Relaxed structures: W4C3Si

The amount of In in W4C3Si was varied, by putting it in place of one Si atom in cells of 48 and 32 atoms. In each cell the atoms and the lattice relaxed.

In substituting for Si in W4C3Si (P63/mmc), 16.7% In, relaxed in r2SCAN:
{"group": "P-62m", "cell": {"a": 5.422, "c": 22.346}, "sites": [["C", "2e", 0, 0, 0.3722], ["C", "4h", "1/3", "2/3", 0.3621], ["C", "6i", 0, 0.3149, 0.1385], ["C", "6i", 0, 0.661, 0.2525], ["In", "1a", 0, 0, 0], ["Si", "2c", "1/3", "2/3", 0], ["Si", "3g", 0, 0.3251, 0.5], ["W", "2e", 0, 0, 0.1918], ["W", "4h", "1/3", "2/3", 0.1947], ["W", "6i", 0, 0.3136, 0.3121], ["W", "6i", 0, 0.6315, 0.092], ["W", "6i", 0, 0.6529, 0.4137]]}

In substituting for Si in W4C3Si (P63/mmc), 16.7% In, relaxed in PBEsol:
{"group": "P-62m", "cell": {"a": 5.377, "c": 22.405}, "sites": [["C", "2e", 0, 0, 0.3701], ["C", "4h", "1/3", "2/3", 0.3621], ["C", "6i", 0, 0.3169, 0.1391], ["C", "6i", 0, 0.6602, 0.2524], ["In", "1a", 0, 0, 0], ["Si", "2c", "1/3", "2/3", 0], ["Si", "3g", 0, 0.3267, 0.5], ["W", "2e", 0, 0, 0.1942], ["W", "4h", "1/3", "2/3", 0.1949], ["W", "6i", 0, 0.3166, 0.3109], ["W", "6i", 0, 0.6368, 0.092], ["W", "6i", 0, 0.6562, 0.4133]]}

In substituting for Si in W4C3Si (P63/mmc), 16.7% In, relaxed in HSE06:
{"group": "P-62m", "cell": {"a": 5.397, "c": 22.315}, "sites": [["C", "2e", 0, 0, 0.3705], ["C", "4h", "1/3", "2/3", 0.3626], ["C", "6i", 0, 0.3161, 0.1386], ["C", "6i", 0, 0.6623, 0.2525], ["In", "1a", 0, 0, 0], ["Si", "2c", "1/3", "2/3", 0], ["Si", "3g", 0, 0.3274, 0.5], ["W", "2e", 0, 0, 0.1922], ["W", "4h", "1/3", "2/3", 0.1945], ["W", "6i", 0, 0.3182, 0.3121], ["W", "6i", 0, 0.6337, 0.0927], ["W", "6i", 0, 0.6565, 0.4127]]}

In substituting for Si in W4C3Si (P63/mmc), 25% In, relaxed in r2SCAN:
{"group": "P-6m2", "cell": {"a": 3.137, "c": 44.964}, "sites": [["C", "2g", 0, 0, 0.1876], ["C", "2g", 0, 0, 0.3214], ["C", "2h", "1/3", "2/3", 0.0753], ["C", "2h", "1/3", "2/3", 0.4331], ["C", "2i", "2/3", "1/3", 0.1316], ["C", "2i", "2/3", "1/3", 0.3773], ["In", "1a", 0, 0, 0], ["Si", "1b", 0, 0, 0.5], ["Si", "2h", "1/3", "2/3", 0.2545], ["W", "2g", 0, 0, 0.1028], ["W", "2g", 0, 0, 0.4069], ["W", "2h", "1/3", "2/3", 0.1619], ["W", "2h", "1/3", "2/3", 0.3478], ["W", "2i", "2/3", "1/3", 0.0539], ["W", "2i", "2/3", "1/3", 0.2117], ["W", "2i", "2/3", "1/3", 0.2979], ["W", "2i", "2/3", "1/3", 0.4568]]}

In substituting for Si in W4C3Si (P63/mmc), 25% In, relaxed in PBEsol:
{"group": "P-6m2", "cell": {"a": 3.113, "c": 44.998}, "sites": [["C", "2g", 0, 0, 0.1871], ["C", "2g", 0, 0, 0.3214], ["C", "2h", "1/3", "2/3", 0.0753], ["C", "2h", "1/3", "2/3", 0.4329], ["C", "2i", "2/3", "1/3", 0.1312], ["C", "2i", "2/3", "1/3", 0.3771], ["In", "1a", 0, 0, 0], ["Si", "1b", 0, 0, 0.5], ["Si", "2h", "1/3", "2/3", 0.2542], ["W", "2g", 0, 0, 0.1027], ["W", "2g", 0, 0, 0.4063], ["W", "2h", "1/3", "2/3", 0.161], ["W", "2h", "1/3", "2/3", 0.3481], ["W", "2i", "2/3", "1/3", 0.0534], ["W", "2i", "2/3", "1/3", 0.2112], ["W", "2i", "2/3", "1/3", 0.2976], ["W", "2i", "2/3", "1/3", 0.4567]]}

In substituting for Si in W4C3Si (P63/mmc), 25% In, relaxed in HSE06:
{"group": "P-6m2", "cell": {"a": 3.119, "c": 45.008}, "sites": [["C", "2g", 0, 0, 0.1877], ["C", "2g", 0, 0, 0.3212], ["C", "2h", "1/3", "2/3", 0.0753], ["C", "2h", "1/3", "2/3", 0.4333], ["C", "2i", "2/3", "1/3", 0.1315], ["C", "2i", "2/3", "1/3", 0.3773], ["In", "1a", 0, 0, 0], ["Si", "1b", 0, 0, 0.5], ["Si", "2h", "1/3", "2/3", 0.2545], ["W", "2g", 0, 0, 0.1028], ["W", "2g", 0, 0, 0.4068], ["W", "2h", "1/3", "2/3", 0.1618], ["W", "2h", "1/3", "2/3", 0.3478], ["W", "2i", "2/3", "1/3", 0.054], ["W", "2i", "2/3", "1/3", 0.2112], ["W", "2i", "2/3", "1/3", 0.2983], ["W", "2i", "2/3", "1/3", 0.4563]]}
